NaGaH4 (R-3m)

This crystal was modelled from NaInF4 (R-3m; itself made from CaF2 by substitution) by replacing F by H, then replacing In by Ga.

PBE: plane-wave DFT (VASP), gave the structure
MACE-MPA-0: machine-learned potential, relaxed for itself

Computing times, on virtual CPUs of a shared server
Method | k-points | One run
PBE (VASP) | 12×12×12 | 85 s on 1 CPU
MACE-MPA-0 | n/a | under 1 s on 1 CPU
One run is the wall time to compute the 6-atom cell from scratch, at fixed geometry with those k-points, plus any analysis of its bands, orbitals and charges, which differs between methods.

A machine-learned potential finds that this structure, once disturbed, distorts and gains at least 312 meV per atom. Relaxed with PBE (GPAW) in place of PBE (VASP), this cell has proportions that differ by 3%, so its geometry is uncertain. The density of states is a broadened average over interpolated bands, and can be 20% or more from the value at the Fermi level itself.

Property | Method and value
Formation energy (eV/atom) | PBE gives 0.230, MACE-MPA-0 gives 0.107
Volume per atom (Å³) | PBE gives 9.84, MACE-MPA-0 gives 10.15
Density of states at E_F (states/eV per atom) | PBE gives 0.14

It has no band gap in PBE, and the states at the Fermi level are mainly Ga s and H s.

At 0 K, MACE-MPA-0 finds it unstable against strain. In PBE it is unstable against its elements.

The crystal is trigonal, R-3m (No. 166, hexagonal axes), with a = 3.573 Å, c = 16.024 Å. Its sites are H 6c (0, 0, 0.1644), 6c (0, 0, 0.3958); Na 3a (0, 0, 0); Ga 3b (0, 0, 1/2).